Relaxed structures: Y2Si2O7

One point defect at a time was put into Y2Si2O7: O vacancy (site 2 of 14); O vacancy (site 4 of 14); O vacancy (site 10 of 14). The perfect cell has 44 atoms. Its lattice was held, and the atoms relaxed.

Y2Si2O7 (P-1), relaxed in HSE06 (our DFT code):
{"group": "P-1", "cell": {"a": 6.604, "b": 6.636, "c": 12.044, "alpha": 94.33, "beta": 91.27, "gamma": 91.97}, "sites": [["O", "2i", 0.0006, 0.6681, 0.0812], ["O", "2i", 0.0027, 0.9847, 0.8148], ["O", "2i", 0.0363, 0.228, 0.5795], ["O", "2i", 0.0759, 0.4169, 0.3111], ["O", "2i", 0.2277, 0.9038, 0.6226], ["O", "2i", 0.2304, 0.0835, 0.0048], ["O", "2i", 0.2839, 0.575, 0.4894], ["O", "2i", 0.2903, 0.7814, 0.3133], ["O", "2i", 0.3011, 0.7052, 0.9052], ["O", "2i", 0.347, 0.2116, 0.8152], ["O", "2i", 0.3541, 0.4872, 0.127], ["O", "2i", 0.3837, 0.136, 0.2116], ["O", "2i", 0.4018, 0.5695, 0.6941], ["O", "2i", 0.4132, 0.1754, 0.4481], ["Si", "2i", 0.1453, 0.6262, 0.3794], ["Si", "2i", 0.1543, 0.148, 0.8853], ["Si", "2i", 0.3778, 0.7252, 0.5939], ["Si", "2i", 0.4882, 0.6663, 0.8242], ["Y", "2i", 0.0488, 0.3282, 0.1152], ["Y", "2i", 0.1175, 0.0905, 0.357], ["Y", "2i", 0.3283, 0.8259, 0.1088], ["Y", "2i", 0.3671, 0.2184, 0.6344]]}

Y2Si2O7 (P-1), relaxed in mBEEF (VASP):
{"group": "P-1", "cell": {"a": 6.62, "b": 6.659, "c": 12.101, "alpha": 94.26, "beta": 91.51, "gamma": 92.11}, "sites": [["O", "2i", 0.0025, 0.6713, 0.0813], ["O", "2i", 0.004, 0.9817, 0.8152], ["O", "2i", 0.0351, 0.2299, 0.5823], ["O", "2i", 0.079, 0.4168, 0.311], ["O", "2i", 0.2284, 0.9039, 0.6211], ["O", "2i", 0.233, 0.0825, 0.0031], ["O", "2i", 0.2818, 0.5765, 0.4898], ["O", "2i", 0.2921, 0.7803, 0.3138], ["O", "2i", 0.2999, 0.7009, 0.9044], ["O", "2i", 0.3426, 0.2132, 0.8148], ["O", "2i", 0.3561, 0.4863, 0.128], ["O", "2i", 0.3888, 0.1338, 0.2096], ["O", "2i", 0.4008, 0.5724, 0.6938], ["O", "2i", 0.4127, 0.1781, 0.4481], ["Si", "2i", 0.1468, 0.6258, 0.3789], ["Si", "2i", 0.1526, 0.1472, 0.885], ["Si", "2i", 0.3773, 0.7258, 0.5933], ["Si", "2i", 0.486, 0.6665, 0.8237], ["Y", "2i", 0.0499, 0.3293, 0.1148], ["Y", "2i", 0.1175, 0.0898, 0.3559], ["Y", "2i", 0.3341, 0.8253, 0.1074], ["Y", "2i", 0.3651, 0.2194, 0.6345]]}

A neutral O vacancy (site 2 of 14) in Y2Si2O7 (P-1), 44-atom cell, relaxed in HSE06 (our DFT code):
43
Lattice="6.6041 -0.0047 -0.0032 -0.223 6.6327 0.0092 -0.261 -0.9349 12.0047" pbc="T T T"
O -0.129 4.445 0.958
O 4.552 1.938 1.106
Y 2.055 5.373 1.214
Y 0.204 2.147 1.393
Si 5.353 5.574 1.392
O 2.212 3.154 1.489
Si 3.269 2.072 2.057
O 6.491 0.02 2.178
O 2.426 0.715 2.341
O 4.137 5.015 2.282
O 0.34 2.488 3.73
O 3.732 2.518 3.652
O 1.656 4.919 3.733
Y 0.617 0.263 4.272
Y 3.901 4.777 4.433
O 4.937 0.251 4.53
Si 0.734 3.822 4.538
Si 3.905 1.415 4.879
O 6.089 4.732 5.034
O 2.526 0.747 5.387
O 1.652 3.389 5.845
O 4.508 2.343 6.097
O 3.541 4.962 6.662
O 0.028 0.956 6.957
Si 2.177 4.24 7.145
Si 5.39 1.892 7.432
O 1.122 5.373 7.525
Y 2.179 0.796 7.692
Y 5.448 5.43 7.778
O 4.439 0.81 8.225
O 2.342 3.102 8.338
O 5.793 3.208 8.262
O 3.715 4.965 9.441
O 2.054 0.557 9.869
Si 2.886 3.639 9.885
O 6.158 5.786 9.861
O 3.939 2.569 10.469
Y 5.905 3.61 10.625
Y 4.238 0.308 10.676
Si 0.82 0.051 10.832
O 1.631 3.867 10.87
O -0.264 1.35 11.08
O 4.436 5.104 11.998

A neutral O vacancy (site 2 of 14) in Y2Si2O7 (P-1), 44-atom cell, relaxed in PBEsol (our DFT code):
43
Lattice="6.5888 0.0035 0.0107 -0.2142 6.6115 0.0024 -0.2363 -0.9437 11.9549" pbc="T T T"
O -0.149 4.385 0.962
O 4.556 1.9 1.099
Y 1.978 5.382 1.243
Y 0.224 2.12 1.384
Si 5.329 5.552 1.391
O 2.208 3.169 1.452
Si 3.263 2.086 2.042
O 6.515 -0.009 2.179
O 4.08 5.039 2.275
O 2.382 0.747 2.365
O 3.735 2.556 3.636
O 0.321 2.475 3.711
O 1.643 4.918 3.702
Y 0.626 0.272 4.275
Y 3.88 4.79 4.427
O 4.949 0.264 4.49
Si 0.728 3.811 4.524
Si 3.911 1.431 4.854
O 6.072 4.735 5.072
O 2.541 0.726 5.364
O 1.692 3.361 5.806
O 4.508 2.366 6.082
O 3.547 4.98 6.646
O 0.069 0.937 6.877
Si 2.198 4.208 7.129
Si 5.417 1.886 7.402
O 1.131 5.341 7.511
Y 2.223 0.755 7.662
Y 5.468 5.406 7.733
O 4.469 0.795 8.203
O 5.83 3.201 8.243
O 2.36 3.05 8.313
O 3.746 4.934 9.388
O 2.105 0.531 9.833
O 6.17 5.769 9.812
Si 2.905 3.614 9.864
O 3.96 2.538 10.457
Y 4.283 0.292 10.633
Y 5.911 3.598 10.588
Si 0.858 0.024 10.796
O 1.638 3.868 10.845
O -0.225 1.342 11.03
O 4.486 5.074 11.917

A neutral O vacancy (site 2 of 14) in Y2Si2O7 (P-1), 44-atom cell, relaxed in r2SCAN (our DFT code):
43
Lattice="6.6077 0.0035 0.0119 -0.2149 6.6338 0.0084 -0.2349 -0.9361 11.9922" pbc="T T T"
O -0.131 4.436 0.961
O 4.563 1.937 1.109
Y 2.051 5.389 1.222
Y 0.219 2.146 1.394
Si 5.358 5.577 1.412
O 2.226 3.169 1.483
Si 3.278 2.085 2.057
O 6.502 0.018 2.19
O 4.14 5.023 2.305
O 2.419 0.736 2.351
O 0.334 2.497 3.74
O 3.746 2.531 3.65
O 1.651 4.925 3.732
Y 0.623 0.272 4.286
O 4.952 0.256 4.528
Y 3.903 4.776 4.453
Si 0.739 3.828 4.551
Si 3.923 1.424 4.873
O 6.103 4.738 5.101
O 2.547 0.744 5.377
O 1.693 3.391 5.838
O 4.517 2.359 6.095
O 3.554 4.988 6.678
O 0.056 0.961 6.897
Si 2.199 4.239 7.151
Si 5.424 1.9 7.417
O 1.143 5.37 7.533
Y 2.218 0.791 7.677
Y 5.483 5.433 7.763
O 4.48 0.816 8.219
O 2.372 3.095 8.336
O 5.835 3.21 8.253
O 3.755 4.956 9.443
O 2.087 0.557 9.853
Si 2.914 3.635 9.885
O 6.192 5.8 9.862
O 3.963 2.562 10.475
Y 5.93 3.618 10.624
Y 4.272 0.307 10.677
Si 0.851 0.052 10.817
O 1.653 3.869 10.862
O -0.229 1.356 11.062
O 4.458 5.102 12.005

A neutral O vacancy (site 2 of 14) in Y2Si2O7 (P-1), 44-atom cell, relaxed in mBEEF (VASP):
43
Lattice="6.6203 -0.013 -0.0183 -0.232 6.6546 0.0127 -0.2879 -0.9324 12.0615" pbc="T T T"
O 4.515 6.083 0.079
O -0.129 4.553 0.9
O 4.547 2.021 1.098
Y 2.188 5.398 1.129
Y 0.167 2.212 1.416
Si 5.349 5.617 1.387
O 2.2 3.171 1.518
Si 3.268 2.083 2.058
O 6.443 0.084 2.16
O 2.471 0.693 2.296
O 4.211 4.969 2.319
O 3.722 2.492 3.663
O 0.342 2.508 3.757
O 1.657 4.933 3.786
Y 0.603 0.253 4.262
Y 3.907 4.77 4.452
O 4.928 0.237 4.557
Si 0.728 3.838 4.574
Si 3.896 1.401 4.894
O 6.095 4.734 5.045
O 2.507 0.759 5.402
O 1.617 3.397 5.894
O 4.51 2.326 6.106
O 3.532 4.955 6.694
O -0.001 0.955 7.019
Si 2.16 4.253 7.175
Si 5.374 1.885 7.45
O 1.11 5.383 7.572
Y 2.153 0.799 7.717
Y 5.436 5.444 7.82
O 4.42 0.813 8.246
O 5.78 3.202 8.274
O 2.34 3.119 8.367
O 3.688 4.987 9.489
O 2.009 0.573 9.902
Si 2.888 3.643 9.905
O 6.142 5.766 9.939
O 3.945 2.58 10.49
Y 5.943 3.569 10.63
Y 4.186 0.307 10.732
Si 0.803 0.044 10.892
O 1.63 3.835 10.888
O -0.291 1.335 11.144

A neutral O vacancy (site 4 of 14) in Y2Si2O7 (P-1), 44-atom cell, relaxed in HSE06 (our DFT code):
43
Lattice="6.6041 -0.0047 -0.0032 -0.223 6.6327 0.0092 -0.261 -0.9349 12.0047" pbc="T T T"
O 1.554 0.578 0.035
O -0.161 4.338 0.978
O 4.538 1.854 1.151
Y 1.977 5.361 1.281
Y 0.237 2.063 1.374
Si 5.369 5.524 1.37
O 2.215 3.099 1.546
Si 3.276 2.032 2.134
O -0.051 -0.083 2.189
O 4.097 5.05 2.223
O 2.464 0.679 2.54
O 0.36 2.429 3.727
O 3.8 2.549 3.694
O 1.682 4.85 3.775
Y 0.71 0.214 4.225
Y 3.924 4.839 4.392
Si 0.719 3.761 4.547
O 5.018 0.275 4.569
Si 3.984 1.443 4.92
O 6.072 4.695 4.977
O 2.577 0.768 5.382
O 1.549 3.349 5.924
O 4.538 2.312 6.187
O 3.49 4.963 6.623
Si 2.091 4.332 7.128
O 1.065 5.545 7.379
Si 5.57 1.826 7.479
Y 2.246 0.976 7.61
Y 5.369 5.378 7.784
O 4.472 0.794 8.257
O 5.756 3.236 8.32
O 2.252 3.226 8.359
O 3.642 5.02 9.487
O 2.007 0.662 9.748
O -0.394 5.726 9.8
Si 2.835 3.675 9.913
O 3.89 2.591 10.473
Si 0.751 0.148 10.608
Y 5.895 3.598 10.622
Y 4.13 0.333 10.714
O 1.591 3.837 10.919
O 6.266 1.314 11.023
O 4.609 5.128 11.946

A neutral O vacancy (site 4 of 14) in Y2Si2O7 (P-1), 44-atom cell, relaxed in PBEsol (our DFT code):
43
Lattice="6.5888 0.0035 0.0107 -0.2142 6.6115 0.0024 -0.2363 -0.9437 11.9549" pbc="T T T"
O 1.568 0.587 0.047
O 6.424 4.306 0.981
O 4.55 1.841 1.142
Y 1.945 5.358 1.288
Y 0.253 2.05 1.363
Si 5.351 5.508 1.372
O 2.211 3.112 1.517
Si 3.274 2.041 2.115
O -0.032 -0.095 2.178
O 4.063 5.051 2.225
O 2.445 0.693 2.546
O 0.337 2.414 3.708
O 3.794 2.584 3.682
O 1.658 4.846 3.742
Y 0.696 0.215 4.224
Y 3.887 4.857 4.387
O 5.018 0.288 4.535
Si 0.707 3.747 4.536
Si 3.966 1.451 4.89
O 6.041 4.684 5.027
O 2.569 0.723 5.336
O 1.59 3.324 5.89
O 4.464 2.296 6.211
O 3.506 4.983 6.611
Si 2.113 4.313 7.113
Si 5.605 1.808 7.44
O 1.084 5.537 7.355
Y 2.342 0.957 7.566
Y 5.403 5.346 7.734
O 4.524 0.77 8.264
O 2.268 3.182 8.332
O 5.797 3.223 8.289
O 3.679 4.987 9.433
O 2.062 0.645 9.692
O -0.367 5.696 9.745
Si 2.858 3.647 9.889
O 3.916 2.559 10.457
Si 0.794 0.137 10.552
Y 5.906 3.584 10.583
Y 4.179 0.313 10.663
O 1.604 3.826 10.892
O 6.29 1.321 10.981
O 4.627 5.1 11.882

A neutral O vacancy (site 4 of 14) in Y2Si2O7 (P-1), 44-atom cell, relaxed in r2SCAN (our DFT code):
43
Lattice="6.6077 0.0035 0.0119 -0.2149 6.6338 0.0084 -0.2349 -0.9361 11.9922" pbc="T T T"
O 1.581 0.59 0.024
O -0.158 4.331 0.98
O 4.555 1.859 1.157
Y 1.986 5.37 1.282
Y 0.254 2.063 1.372
Si 5.378 5.527 1.39
O 2.231 3.112 1.539
Si 3.288 2.043 2.132
O -0.042 -0.088 2.182
O 4.108 5.055 2.247
O 2.464 0.694 2.537
O 0.357 2.434 3.736
O 3.81 2.561 3.694
O 1.676 4.853 3.769
Y 0.708 0.216 4.233
Y 3.922 4.841 4.413
O 5.03 0.282 4.562
Si 0.726 3.763 4.56
Si 3.991 1.447 4.911
O 6.081 4.692 5.043
O 2.589 0.75 5.358
O 1.599 3.353 5.916
O 4.511 2.311 6.201
O 3.513 4.99 6.641
Si 2.119 4.34 7.134
O 1.092 5.553 7.374
Si 5.597 1.831 7.465
Y 2.3 0.989 7.589
Y 5.413 5.386 7.771
O 4.516 0.799 8.27
O 5.794 3.238 8.309
O 2.279 3.229 8.36
O 3.678 5.017 9.491
O 2.034 0.671 9.721
O -0.359 5.723 9.788
Si 2.861 3.675 9.916
O 3.912 2.589 10.48
Si 0.783 0.15 10.585
Y 5.919 3.603 10.621
Y 4.153 0.332 10.718
O 1.613 3.836 10.917
O 6.299 1.322 11.021
O 4.632 5.127 11.953

A neutral O vacancy (site 4 of 14) in Y2Si2O7 (P-1), 44-atom cell, relaxed in mBEEF (VASP):
43
Lattice="6.6203 -0.013 -0.0183 -0.232 6.6546 0.0127 -0.2879 -0.9324 12.0615" pbc="T T T"
O 1.57 0.575 0.016
O -0.159 4.373 0.986
O 4.544 1.877 1.155
Y 2.008 5.369 1.267
Y 0.234 2.076 1.381
Si 5.382 5.54 1.369
O 2.223 3.096 1.563
Si 3.287 2.029 2.145
O 6.554 -0.079 2.18
O 4.121 5.049 2.227
O 2.492 0.664 2.529
O 0.369 2.439 3.747
O 3.806 2.531 3.705
O 1.689 4.855 3.802
Y 0.708 0.211 4.235
Y 3.935 4.841 4.403
O 5.016 0.266 4.594
Si 0.717 3.772 4.565
Si 3.991 1.44 4.943
O 6.084 4.698 4.954
O 2.574 0.793 5.412
O 1.516 3.368 5.958
O 4.571 2.318 6.186
O 3.476 4.956 6.645
Si 2.07 4.348 7.151
O 1.045 5.561 7.406
Si 5.552 1.832 7.508
Y 2.198 0.984 7.647
Y 5.347 5.4 7.824
O 4.44 0.806 8.268
O 5.729 3.244 8.349
O 2.231 3.256 8.391
O 3.595 5.051 9.547
O 1.96 0.68 9.792
Si 2.803 3.693 9.948
O -0.417 5.737 9.856
O 3.861 2.61 10.502
Si 0.717 0.15 10.658
Y 5.874 3.603 10.662
Y 4.079 0.342 10.778
O 1.564 3.832 10.959
O 6.243 1.299 11.064
O 4.572 5.149 12.013

A neutral O vacancy (site 10 of 14) in Y2Si2O7 (P-1), 44-atom cell, relaxed in HSE06 (our DFT code):
43
Lattice="6.6041 -0.0047 -0.0032 -0.223 6.6327 0.0092 -0.261 -0.9349 12.0047" pbc="T T T"
O 1.516 0.56 0.051
O 6.427 4.354 0.994
O 4.518 1.869 1.158
Y 0.225 2.061 1.338
Y 1.942 5.381 1.342
Si 5.363 5.554 1.395
O 2.182 3.119 1.544
Si 3.251 2.058 2.127
O 6.535 -0.056 2.231
O 4.077 5.082 2.229
O 2.403 0.736 2.557
O 3.793 2.568 3.68
O 1.66 4.879 3.759
Y 0.682 0.14 4.319
Y 3.903 4.835 4.412
O 5.007 0.297 4.526
Si 0.687 3.663 4.471
Si 3.95 1.437 4.88
O 6.097 4.711 5.033
O 2.586 0.716 5.365
O 1.648 3.36 5.86
O 4.481 2.328 6.152
O 3.564 4.961 6.642
O 0.037 0.975 6.961
Si 2.178 4.263 7.113
Si 5.4 1.896 7.461
O 1.152 5.435 7.461
Y 2.214 0.891 7.599
Y 5.474 5.428 7.715
O 4.466 0.806 8.261
O 2.341 3.149 8.337
O 5.796 3.222 8.279
O 3.68 4.991 9.496
O 2.029 0.65 9.771
O -0.406 5.77 9.785
Si 2.851 3.652 9.902
O 3.914 2.585 10.49
Si 0.761 0.155 10.616
Y 5.888 3.639 10.626
Y 4.157 0.32 10.685
O 1.584 3.83 10.877
O 6.288 1.336 11.035
O 4.644 5.172 11.961

A neutral O vacancy (site 10 of 14) in Y2Si2O7 (P-1), 44-atom cell, relaxed in PBEsol (our DFT code):
43
Lattice="6.5888 0.0035 0.0107 -0.2142 6.6115 0.0024 -0.2363 -0.9437 11.9549" pbc="T T T"
O 1.521 0.567 0.071
O 6.408 4.329 1.006
O 4.525 1.849 1.144
Y 0.237 2.052 1.341
Y 1.913 5.378 1.347
Si 5.344 5.542 1.402
O 2.178 3.131 1.512
Si 3.247 2.066 2.109
O 6.536 -0.057 2.243
O 4.041 5.085 2.232
O 2.375 0.756 2.57
O 3.795 2.6 3.663
O 1.648 4.869 3.732
Y 0.68 0.14 4.324
Si 0.675 3.637 4.447
Y 3.875 4.849 4.409
O 5.015 0.307 4.492
Si 3.949 1.448 4.853
O 6.076 4.703 5.063
O 2.599 0.678 5.335
O 1.68 3.322 5.822
O 4.462 2.34 6.144
O 3.568 4.971 6.629
O 0.073 0.955 6.876
Si 2.191 4.23 7.094
Si 5.424 1.888 7.429
O 1.157 5.407 7.448
Y 2.256 0.858 7.56
Y 5.486 5.403 7.675
O 4.496 0.788 8.242
O 2.355 3.098 8.311
O 5.832 3.214 8.257
O 3.722 4.957 9.441
O 2.082 0.63 9.727
O -0.389 5.753 9.733
Si 2.874 3.625 9.877
O 3.94 2.554 10.477
Si 0.799 0.147 10.571
Y 4.205 0.305 10.64
Y 5.898 3.628 10.589
O 1.597 3.828 10.849
O -0.278 1.345 10.992
O 4.663 5.143 11.9

A neutral O vacancy (site 10 of 14) in Y2Si2O7 (P-1), 44-atom cell, relaxed in r2SCAN (our DFT code):
43
Lattice="6.6077 0.0035 0.0119 -0.2149 6.6338 0.0084 -0.2349 -0.9361 11.9922" pbc="T T T"
O 1.534 0.57 0.043
O 6.432 4.354 1.012
O 4.532 1.869 1.162
Y 0.239 2.061 1.342
Y 1.947 5.389 1.34
Si 5.371 5.557 1.414
O 2.198 3.131 1.534
Si 3.261 2.067 2.126
O 6.548 -0.057 2.244
O 4.083 5.089 2.248
O 2.398 0.752 2.558
O 3.802 2.58 3.68
O 1.657 4.875 3.764
Y 0.685 0.15 4.333
Y 3.901 4.841 4.429
O 5.022 0.305 4.52
Si 0.69 3.661 4.489
Si 3.965 1.445 4.875
O 6.107 4.714 5.097
O 2.609 0.701 5.35
O 1.682 3.354 5.865
O 4.478 2.336 6.158
O 3.581 4.977 6.657
O 0.06 0.979 6.901
Si 2.199 4.266 7.122
Si 5.43 1.902 7.449
O 1.175 5.442 7.465
Y 2.249 0.903 7.58
Y 5.507 5.431 7.703
O 4.505 0.811 8.261
O 2.364 3.151 8.344
O 5.836 3.223 8.271
O 3.719 4.987 9.498
O 2.058 0.658 9.75
O -0.375 5.774 9.77
Si 2.88 3.653 9.908
O 3.939 2.583 10.501
Si 0.791 0.159 10.596
Y 5.916 3.646 10.624
Y 4.185 0.321 10.689
O 1.61 3.836 10.881
O -0.285 1.345 11.022
O 4.674 5.173 11.966

A neutral O vacancy (site 10 of 14) in Y2Si2O7 (P-1), 44-atom cell, relaxed in mBEEF (VASP):
43
Lattice="6.6203 -0.013 -0.0183 -0.232 6.6546 0.0127 -0.2879 -0.9324 12.0615" pbc="T T T"
O 1.531 0.554 0.031
O -0.175 4.395 1.005
O 4.531 1.894 1.164
Y 0.228 2.075 1.342
Y 1.97 5.392 1.332
Si 5.376 5.573 1.392
O 2.193 3.117 1.561
Si 3.267 2.056 2.137
O 6.537 -0.044 2.224
O 4.102 5.085 2.232
O 2.436 0.721 2.543
O 3.798 2.551 3.695
O 1.664 4.887 3.779
Y 0.68 0.131 4.326
Y 3.914 4.835 4.421
Si 0.687 3.673 4.487
O 5.005 0.288 4.556
Si 3.951 1.431 4.904
O 6.105 4.711 5.013
O 2.574 0.738 5.387
O 1.62 3.377 5.891
O 4.492 2.324 6.164
O 3.555 4.956 6.663
O 0.008 0.991 7.033
Si 2.16 4.283 7.134
Si 5.382 1.903 7.492
O 1.135 5.456 7.477
Y 2.183 0.904 7.634
Y 5.461 5.448 7.752
O 4.44 0.817 8.284
O 5.765 3.231 8.307
O 2.317 3.181 8.368
O 3.626 5.022 9.554
O 1.984 0.665 9.812
O -0.428 5.779 9.837
Si 2.819 3.668 9.937
O 3.887 2.602 10.518
Si 0.728 0.155 10.664
Y 4.108 0.324 10.738
Y 5.87 3.643 10.668
O 1.555 3.82 10.916
O 6.268 1.319 11.074
O 4.61 5.194 12.024
